Relaxed structures: NbV4Mn5

Films of NbV4Mn5 with (110) faces were cut to different thicknesses. Each has the bulk's composition, and bare surfaces. The in-plane lattice was held at the bulk's, and all atoms relaxed.

The (110) surface of NbV4Mn5 (P4/mmm), 4.1 Å film, spin-polarized, relaxed in r2SCAN (doubtful):
20
Lattice="14.5187 0 0 0 4.0913 0 0 0 15.0319" pbc="T T F"
Nb 0 2.046 6.204
V 2.917 2.046 6.365
V 5.819 2.046 6.366
V 8.7 2.046 6.366
V 11.602 2.046 6.365
Mn 1.509 0 6.6
Mn 4.378 0 6.565
Mn 7.259 0 6.581
Mn 10.141 0 6.565
Mn 13.01 0 6.6
Mn 1.509 2.046 8.432
Mn 13.01 2.046 8.432
Mn 4.378 2.046 8.467
Mn 7.259 2.046 8.451
Mn 10.141 2.046 8.467
V 2.917 0 8.667
V 5.819 0 8.665
V 8.7 0 8.665
V 11.602 0 8.667
Nb 0 0 8.828

The (110) surface of NbV4Mn5 (P4/mmm), 4.1 Å film, spin-polarized, relaxed in PBEsol (doubtful):
20
Lattice="14.4395 0 0 0 4.0637 0 0 0 15.0319" pbc="T T F"
Nb 0 2.032 6.327
V 2.947 2.032 6.531
V 5.799 2.032 6.54
V 8.641 2.032 6.54
V 11.493 2.032 6.531
Mn 1.527 0 6.679
Mn 4.368 0 6.655
Mn 7.22 0 6.668
Mn 10.072 0 6.655
Mn 12.912 0 6.679
Mn 1.527 2.032 8.353
Mn 4.368 2.032 8.377
Mn 7.22 2.032 8.364
Mn 10.072 2.032 8.377
Mn 12.912 2.032 8.353
V 2.947 0 8.501
V 5.799 0 8.492
V 8.641 0 8.492
V 11.493 0 8.501
Nb 0 0 8.705

The (110) surface of NbV4Mn5 (P4/mmm), 6.1 Å film, spin-polarized, relaxed in r2SCAN (doubtful):
30
Lattice="14.5187 0 0 0 4.0913 0 0 0 17.0637" pbc="T T F"
Nb 0 2.046 6.043
V 2.922 2.046 6.318
V 5.816 2.046 6.31
V 8.702 2.046 6.31
V 11.597 2.046 6.318
Mn 1.513 0 6.455
Mn 4.375 0 6.464
Mn 7.259 0 6.485
Mn 10.144 0 6.464
Mn 13.006 0 6.455
Nb 0 0 8.532
V 2.941 0 8.532
V 5.817 0 8.532
V 8.701 0 8.532
V 11.578 0 8.532
Mn 1.513 2.046 8.532
Mn 4.391 2.046 8.532
Mn 7.259 2.046 8.532
Mn 10.127 2.046 8.532
Mn 13.006 2.046 8.532
Mn 1.513 0 10.608
Mn 4.375 0 10.599
Mn 7.259 0 10.578
Mn 10.144 0 10.599
Mn 13.006 0 10.608
V 2.922 2.046 10.746
V 11.597 2.046 10.746
V 5.816 2.046 10.754
V 8.702 2.046 10.754
Nb 0 2.046 11.021

The (110) surface of NbV4Mn5 (P4/mmm), 6.1 Å film, spin-polarized, relaxed in PBEsol (doubtful):
30
Lattice="14.4395 0 0 0 4.0637 0 0 0 17.0637" pbc="T T F"
Nb 0 2.032 6.242
V 2.929 2.032 6.516
V 5.792 2.032 6.518
V 8.647 2.032 6.518
V 11.51 2.032 6.516
Mn 1.557 0 6.585
Mn 4.372 0 6.625
Mn 7.22 0 6.639
Mn 10.067 0 6.625
Mn 12.882 0 6.585
Nb 0 0 8.532
V 2.945 0 8.532
V 5.793 0 8.532
V 8.646 0 8.532
V 11.495 0 8.532
Mn 1.528 2.032 8.532
Mn 4.375 2.032 8.532
Mn 7.22 2.032 8.532
Mn 10.064 2.032 8.532
Mn 12.911 2.032 8.532
Mn 4.372 0 10.439
Mn 7.22 0 10.424
Mn 10.067 0 10.439
Mn 1.557 0 10.479
Mn 12.882 0 10.479
V 2.929 2.032 10.548
V 5.792 2.032 10.546
V 8.647 2.032 10.546
V 11.51 2.032 10.548
Nb 0 2.032 10.822

The (110) surface of NbV4Mn5 (P4/mmm), 8.1 Å film, spin-polarized, relaxed in r2SCAN (doubtful):
40
Lattice="14.5187 0 0 0 4.0913 0 0 0 19.0956" pbc="T T F"
Nb 0 2.046 5.977
V 2.954 2.046 6.244
V 5.828 2.046 6.222
V 8.691 2.046 6.222
V 11.565 2.046 6.244
Mn 1.539 0 6.368
Mn 4.39 0 6.421
Mn 7.259 0 6.431
Mn 10.129 0 6.421
Mn 12.979 0 6.368
Nb 0 0 8.408
Mn 1.524 2.046 8.429
Mn 12.995 2.046 8.429
V 2.951 0 8.466
V 5.821 0 8.472
V 8.698 0 8.472
V 11.568 0 8.466
Mn 4.391 2.046 8.466
Mn 7.259 2.046 8.464
Mn 10.128 2.046 8.466
Mn 4.391 0 10.629
Mn 7.259 0 10.632
Mn 10.128 0 10.629
V 2.951 2.046 10.63
V 5.821 2.046 10.623
V 8.698 2.046 10.623
V 11.568 2.046 10.63
Mn 1.524 0 10.666
Mn 12.995 0 10.666
Nb 0 2.046 10.688
Mn 1.539 2.046 12.727
Mn 4.39 2.046 12.674
Mn 7.259 2.046 12.665
Mn 10.129 2.046 12.674
Mn 12.979 2.046 12.727
V 2.954 0 12.852
V 5.828 0 12.874
V 8.691 0 12.874
V 11.565 0 12.852
Nb 0 0 13.119

The (110) surface of NbV4Mn5 (P4/mmm), 8.1 Å film, spin-polarized, relaxed in PBEsol (doubtful):
40
Lattice="14.4395 0 0 0 4.0637 0 0 0 19.0956" pbc="T T F"
Nb 0 2.032 6.226
V 2.947 2.032 6.519
V 5.796 2.032 6.537
V 8.643 2.032 6.537
V 11.492 2.032 6.519
Mn 1.577 0 6.568
Mn 12.863 0 6.568
Mn 4.379 0 6.656
Mn 7.22 0 6.673
Mn 10.061 0 6.656
Nb 0 0 8.461
V 2.948 0 8.528
V 5.795 0 8.544
V 8.644 0 8.544
V 11.491 0 8.528
Mn 1.546 2.032 8.492
Mn 4.377 2.032 8.534
Mn 7.22 2.032 8.538
Mn 10.063 2.032 8.534
Mn 12.894 2.032 8.492
Mn 1.546 0 10.604
Mn 4.377 0 10.561
Mn 7.22 0 10.557
Mn 10.063 0 10.561
Mn 12.894 0 10.604
Nb 0 2.032 10.634
V 2.948 2.032 10.568
V 5.795 2.032 10.552
V 8.644 2.032 10.552
V 11.491 2.032 10.568
Mn 4.379 2.032 12.439
Mn 7.22 2.032 12.423
Mn 10.061 2.032 12.439
Mn 1.577 2.032 12.528
Mn 12.863 2.032 12.528
V 2.947 0 12.576
V 5.796 0 12.558
V 8.643 0 12.558
V 11.492 0 12.576
Nb 0 0 12.87
